Relaxed structures: Rb4Au2SbBi

One point defect at a time was put into Rb4Au2SbBi: Sb vacancy; Au-on-Sb antisite; Sb-on-Bi antisite. The perfect cell has 32 atoms. Its lattice was held, and the atoms relaxed.

Rb4Au2SbBi (Amm2), relaxed in r2SCAN:
{"group": "Amm2", "cell": {"a": 7.027, "b": 11.136, "c": 7.944}, "sites": [["Au", "4c", 0.2564, 0, 0.3209], ["Bi", "2a", 0, 0, 0.5814], ["Rb", "4d", 0, 0.1649, 0.0069], ["Rb", "4e", 0.5, 0.1679, 0.6478], ["Sb", "2b", 0.5, 0, 0.0655]]}

Rb4Au2SbBi (Amm2), relaxed in PBEsol:
{"group": "Amm2", "cell": {"a": 6.845, "b": 11.027, "c": 7.903}, "sites": [["Au", "4c", 0.2592, 0, 0.3214], ["Bi", "2a", 0, 0, 0.5833], ["Rb", "4d", 0, 0.1659, 0.0046], ["Rb", "4e", 0.5, 0.1697, 0.6511], ["Sb", "2b", 0.5, 0, 0.0605]]}

A neutral Sb vacancy in Rb4Au2SbBi (Amm2), 32-atom cell, spin-polarized, relaxed in r2SCAN:
{"group": "Amm2", "cell": {"a": 11.136, "b": 14.055, "c": 15.888}, "sites": [["Au", "4d", 0, 0.0952, 0.0945], ["Au", "4d", 0, 0.1192, 0.5924], ["Au", "4e", 0.5, 0.1133, 0.3365], ["Au", "4e", 0.5, 0.1258, 0.8358], ["Bi", "4d", 0, 0.2438, 0.9714], ["Bi", "4e", 0.5, 0.2428, 0.2076], ["Rb", "4c", 0.1679, 0, 0.9246], ["Rb", "4c", 0.1686, 0, 0.4317], ["Rb", "4c", 0.3155, 0, 0.1686], ["Rb", "4c", 0.332, 0, 0.6777], ["Rb", "8f", 0.163, 0.2481, 0.7443], ["Rb", "8f", 0.3371, 0.2485, 0.4927], ["Sb", "2a", 0, 0, 0.7219], ["Sb", "2b", 0.5, 0, 0.471], ["Sb", "2b", 0.5, 0, 0.961]]}

A neutral Sb vacancy in Rb4Au2SbBi (Amm2), 32-atom cell, spin-polarized, relaxed in PBEsol:
{"group": "Amm2", "cell": {"a": 11.027, "b": 13.69, "c": 15.806}, "sites": [["Au", "4d", 0, 0.0966, 0.0928], ["Au", "4d", 0, 0.1107, 0.5927], ["Au", "4e", 0.5, 0.1113, 0.3358], ["Au", "4e", 0.5, 0.1256, 0.8359], ["Bi", "4d", 0, 0.2483, 0.9729], ["Bi", "4e", 0.5, 0.2424, 0.2063], ["Rb", "4c", 0.1701, 0, 0.925], ["Rb", "4c", 0.1714, 0, 0.427], ["Rb", "4c", 0.3166, 0, 0.166], ["Rb", "4c", 0.3291, 0, 0.676], ["Rb", "8f", 0.1637, 0.2477, 0.7452], ["Rb", "8f", 0.3366, 0.2482, 0.494], ["Sb", "2a", 0, 0, 0.73], ["Sb", "2b", 0.5, 0, 0.4734], ["Sb", "2b", 0.5, 0, 0.9628]]}

A neutral Au-on-Sb antisite in Rb4Au2SbBi (Amm2), 32-atom cell, relaxed in r2SCAN:
{"group": "Amm2", "cell": {"a": 11.136, "b": 14.055, "c": 15.888}, "sites": [["Au", "2a", 0, 0, 0.2391], ["Au", "4d", 0, 0.1002, 0.0888], ["Au", "4d", 0, 0.126, 0.5903], ["Au", "4e", 0.5, 0.1158, 0.3373], ["Au", "4e", 0.5, 0.1238, 0.8382], ["Bi", "4d", 0, 0.242, 0.9644], ["Bi", "4e", 0.5, 0.2459, 0.2089], ["Rb", "4c", 0.1658, 0, 0.4326], ["Rb", "4c", 0.1707, 0, 0.919], ["Rb", "4c", 0.3146, 0, 0.1734], ["Rb", "4c", 0.3329, 0, 0.6769], ["Rb", "8f", 0.162, 0.2457, 0.2449], ["Rb", "8f", 0.3365, 0.2487, 0.494], ["Sb", "2a", 0, 0, 0.7143], ["Sb", "2b", 0.5, 0, 0.4696], ["Sb", "2b", 0.5, 0, 0.9651]]}

A neutral Au-on-Sb antisite in Rb4Au2SbBi (Amm2), 32-atom cell, relaxed in PBEsol:
{"group": "Amm2", "cell": {"a": 11.027, "b": 13.69, "c": 15.806}, "sites": [["Au", "2a", 0, 0, 0.2384], ["Au", "4d", 0, 0.1021, 0.089], ["Au", "4d", 0, 0.1218, 0.5907], ["Au", "4e", 0.5, 0.1124, 0.3368], ["Au", "4e", 0.5, 0.1238, 0.8377], ["Bi", "4d", 0, 0.2448, 0.9638], ["Bi", "4e", 0.5, 0.2443, 0.2079], ["Rb", "4c", 0.168, 0, 0.4293], ["Rb", "4c", 0.1717, 0, 0.9198], ["Rb", "4c", 0.3141, 0, 0.1709], ["Rb", "4c", 0.3307, 0, 0.676], ["Rb", "8f", 0.1627, 0.2462, 0.2456], ["Rb", "8f", 0.3358, 0.2482, 0.495], ["Sb", "2a", 0, 0, 0.7197], ["Sb", "2b", 0.5, 0, 0.4733], ["Sb", "2b", 0.5, 0, 0.9663]]}

A neutral Sb-on-Bi antisite in Rb4Au2SbBi (Amm2), 32-atom cell, relaxed in r2SCAN:
{"group": "Amm2", "cell": {"a": 11.136, "b": 14.055, "c": 15.888}, "sites": [["Au", "4d", 0, 0.1245, 0.3371], ["Au", "4d", 0, 0.1289, 0.8397], ["Au", "4e", 0.5, 0.1279, 0.5896], ["Au", "4e", 0.5, 0.1281, 0.09], ["Bi", "2a", 0, 0, 0.7101], ["Bi", "2b", 0.5, 0, 0.4591], ["Bi", "2b", 0.5, 0, 0.9598], ["Rb", "4c", 0.1636, 0, 0.998], ["Rb", "4c", 0.1654, 0, 0.4976], ["Rb", "4c", 0.3332, 0, 0.2467], ["Rb", "4c", 0.3349, 0, 0.747], ["Rb", "8f", 0.1672, 0.2488, 0.1758], ["Rb", "8f", 0.3324, 0.2499, 0.9261], ["Sb", "2a", 0, 0, 0.2109], ["Sb", "4d", 0, 0.2467, 0.4652], ["Sb", "4e", 0.5, 0.2497, 0.7173]]}

A neutral Sb-on-Bi antisite in Rb4Au2SbBi (Amm2), 32-atom cell, relaxed in PBEsol:
{"group": "Amm2", "cell": {"a": 11.027, "b": 13.69, "c": 15.806}, "sites": [["Au", "4d", 0, 0.125, 0.3371], ["Au", "4d", 0, 0.1298, 0.8395], ["Au", "4e", 0.5, 0.129, 0.5893], ["Au", "4e", 0.5, 0.1291, 0.0898], ["Bi", "2a", 0, 0, 0.7088], ["Bi", "2b", 0.5, 0, 0.4579], ["Bi", "2b", 0.5, 0, 0.9586], ["Rb", "4c", 0.1646, 0, 0.9993], ["Rb", "4c", 0.1666, 0, 0.499], ["Rb", "4c", 0.3322, 0, 0.248], ["Rb", "4c", 0.3339, 0, 0.7482], ["Rb", "8f", 0.1688, 0.2487, 0.1743], ["Rb", "8f", 0.3307, 0.2499, 0.9245], ["Sb", "2a", 0, 0, 0.2096], ["Sb", "4d", 0, 0.2466, 0.4673], ["Sb", "4e", 0.5, 0.2498, 0.7195]]}
